Relaxed structures: Pd3CuGa2

Films of Pd3CuGa2 with (010) faces were cut to different thicknesses. Each has the bulk's composition, and bare surfaces. Indices refer to the conventional cell of the ordered crystal (Ibam). On the tetragonal axes of the simpler crystal in which Cu and Pd aren't told apart, (010) is of the type {001}. The in-plane lattice was held at the bulk's, and all atoms relaxed.

Pd3CuGa2 (Ibam), relaxed in PBEsol:
{"group": "Ibam", "cell": {"a": 5.088, "b": 13.089, "c": 5.167}, "sites": [["Cu", "4b", 0, 0.5, 0.25], ["Ga", "8j", 0.235, 0.1353, 0], ["Pd", "4a", 0, 0, 0.25], ["Pd", "8j", 0.2236, 0.3235, 0]]}

The (010) surface of Pd3CuGa2 (Ibam), 6.6 Å film, relaxed in r2SCAN:
12
Lattice="5.2017 0 0 0 5.1179 0 0 0 17.638" pbc="T T F"
Pd 2.601 1.031 6.723
Pd 0 4.087 6.723
Ga 0 1.449 6.907
Ga 2.601 3.669 6.907
Cu 1.3 0 8.819
Cu 3.901 0 8.819
Pd 1.3 2.559 8.819
Pd 3.901 2.559 8.819
Ga 2.601 1.449 10.731
Ga 0 3.669 10.731
Pd 0 1.031 10.915
Pd 2.601 4.087 10.915

The (010) surface of Pd3CuGa2 (Ibam), 6.6 Å film, relaxed in PBEsol:
12
Lattice="5.1666 0 0 0 5.0884 0 0 0 17.638" pbc="T T F"
Pd 2.583 1.019 6.745
Pd 0 4.07 6.745
Ga 0 1.454 6.898
Ga 2.583 3.635 6.898
Cu 1.292 0 8.819
Cu 3.875 0 8.819
Pd 1.292 2.544 8.819
Pd 3.875 2.544 8.819
Ga 2.583 1.454 10.74
Ga 0 3.635 10.74
Pd 0 1.019 10.893
Pd 2.583 4.07 10.893

The (010) surface of Pd3CuGa2 (Ibam), 13.1 Å film, relaxed in r2SCAN:
24
Lattice="5.2017 0 0 0 5.1179 0 0 0 24.1965" pbc="T T F"
Pd 2.601 1.009 6.727
Pd 0 4.109 6.727
Ga 0 1.45 6.89
Ga 2.601 3.668 6.89
Pd 1.3 2.559 8.775
Pd 3.901 2.559 8.775
Cu 1.3 0 8.879
Cu 3.901 0 8.879
Ga 2.601 1.416 10.596
Ga 0 3.702 10.596
Pd 0 1.099 11.127
Pd 2.601 4.019 11.127
Pd 2.601 1.46 13.069
Pd 0 3.658 13.069
Ga 0 1.143 13.601
Ga 2.601 3.975 13.601
Cu 1.3 2.559 15.318
Cu 3.901 2.559 15.318
Pd 1.3 0 15.421
Pd 3.901 0 15.421
Ga 2.601 1.109 17.307
Ga 0 4.009 17.307
Pd 0 1.55 17.47
Pd 2.601 3.568 17.47

The (010) surface of Pd3CuGa2 (Ibam), 13.1 Å film, relaxed in PBEsol:
24
Lattice="5.1666 0 0 0 5.0884 0 0 0 24.1965" pbc="T T F"
Pd 2.583 0.986 6.766
Pd 0 4.103 6.766
Ga 0 1.465 6.88
Ga 2.583 3.623 6.88
Pd 1.292 2.544 8.781
Pd 3.875 2.544 8.781
Cu 1.292 0 8.901
Cu 3.875 0 8.901
Ga 2.583 1.419 10.605
Ga 0 3.669 10.605
Pd 0 1.088 11.129
Pd 2.583 4.001 11.129
Pd 2.583 1.456 13.068
Pd 0 3.632 13.068
Ga 0 1.125 13.591
Ga 2.583 3.964 13.591
Cu 1.292 2.544 15.296
Cu 3.875 2.544 15.296
Pd 1.292 0 15.416
Pd 3.875 0 15.416
Ga 2.583 1.079 17.317
Ga 0 4.01 17.317
Pd 0 1.559 17.43
Pd 2.583 3.53 17.43

The (010) surface of Pd3CuGa2 (Ibam), 19.7 Å film, relaxed in r2SCAN:
36
Lattice="5.2017 0 0 0 5.1179 0 0 0 30.7551" pbc="T T F"
Pd 2.601 1.001 6.715
Pd 0 4.117 6.715
Ga 0 1.457 6.863
Ga 2.601 3.661 6.863
Pd 1.3 2.559 8.757
Pd 3.901 2.559 8.757
Cu 1.3 0 8.868
Cu 3.901 0 8.868
Ga 2.601 1.404 10.579
Ga 0 3.714 10.579
Pd 0 1.119 11.122
Pd 2.601 3.999 11.122
Pd 2.601 1.432 13.05
Pd 0 3.686 13.05
Ga 0 1.193 13.595
Ga 2.601 3.925 13.595
Pd 1.3 0 15.378
Pd 3.901 0 15.378
Cu 1.3 2.559 15.378
Cu 3.901 2.559 15.378
Ga 2.601 1.193 17.16
Ga 0 3.925 17.16
Pd 0 1.432 17.705
Pd 2.601 3.686 17.705
Pd 2.601 1.119 19.633
Pd 0 3.999 19.633
Ga 0 1.404 20.176
Ga 2.601 3.714 20.176
Cu 1.3 0 21.887
Cu 3.901 0 21.887
Pd 1.3 2.559 21.998
Pd 3.901 2.559 21.998
Ga 2.601 1.457 23.892
Ga 0 3.661 23.892
Pd 0 1.001 24.04
Pd 2.601 4.117 24.04

The (010) surface of Pd3CuGa2 (Ibam), 19.7 Å film, relaxed in PBEsol:
36
Lattice="5.1666 0 0 0 5.0884 0 0 0 30.7551" pbc="T T F"
Pd 2.583 0.98 6.769
Pd 0 4.109 6.769
Ga 0 1.471 6.873
Ga 2.583 3.618 6.873
Pd 1.292 2.544 8.78
Pd 3.875 2.544 8.78
Cu 1.292 0 8.906
Cu 3.875 0 8.906
Ga 2.583 1.407 10.604
Ga 0 3.681 10.604
Pd 0 1.106 11.138
Pd 2.583 3.982 11.138
Pd 2.583 1.425 13.065
Pd 0 3.663 13.065
Ga 0 1.181 13.6
Ga 2.583 3.907 13.6
Pd 1.292 0 15.378
Pd 3.875 0 15.378
Cu 1.292 2.544 15.378
Cu 3.875 2.544 15.378
Ga 2.583 1.181 17.155
Ga 0 3.907 17.155
Pd 0 1.425 17.691
Pd 2.583 3.663 17.691
Pd 2.583 1.106 19.617
Pd 0 3.982 19.617
Ga 0 1.407 20.151
Ga 2.583 3.681 20.151
Cu 1.292 0 21.849
Cu 3.875 0 21.849
Pd 1.292 2.544 21.975
Pd 3.875 2.544 21.975
Ga 2.583 1.471 23.882
Ga 0 3.618 23.882
Pd 0 0.98 23.986
Pd 2.583 4.109 23.986
